Orthorhombic NbGe2 from first principles

This crystal was built from TiSi2 (Fddd) by replacing Ti by Nb, then replacing Si by Ge, then relaxing it anew from a structure of space group Cmcm.

Method
We optimised the atoms and lattice with plane-wave PBE in GPAW, keeping the symmetry. For comparison we relaxed it with the machine-learned potential PET-OMAD-S.

Computing times, on virtual CPUs of a shared server
Method | k-points | One run
PBE (GPAW) | 11×11×10 | 2.6 min on 4 CPUs
PET-OMAD-S | n/a | under 1 s on 1 CPU
One run is the wall time to compute the 6-atom cell from scratch, at fixed geometry with those k-points, plus any analysis of its bands, orbitals and charges, which differs between methods.

The density of states is a broadened average over interpolated bands, and can be 20% or more from the value at the Fermi level itself.

Structure
The crystal is orthorhombic (Cmcm). Its primitive cell in POSCAR format:
NbGe2
1.0
1.8601 -7.3478 0
1.8601 7.3478 0
0 0 3.7215
Ge Nb
4 2
Direct
0.5633 0.4367 0.75
0.4367 0.5633 0.25
0.2499 0.7501 0.75
0.7501 0.2499 0.25
0.8901 0.1099 0.75
0.1099 0.8901 0.25

Stability
At 0 K, PET-OMAD-S finds no imaginary vibration in a supercell of 12 atoms. In PBE another structure, of space group Fddd, lies 128 meV/atom lower.

Properties
Formation energy (eV/atom): PBE gives −0.193, PET-OMAD-S gives −0.302
Volume per atom (Å³): PBE gives 16.95, PET-OMAD-S gives 16.23
Bulk modulus (GPa): PET-OMAD-S gives 134
Density of states at E_F (states/eV per atom): PBE gives 0.54

It has no band gap in PBE, and the states at the Fermi level are mainly Nb d.

Experiment
A sample of this composition has been made, with a cell that fits P6222 (Sato et al., 2023).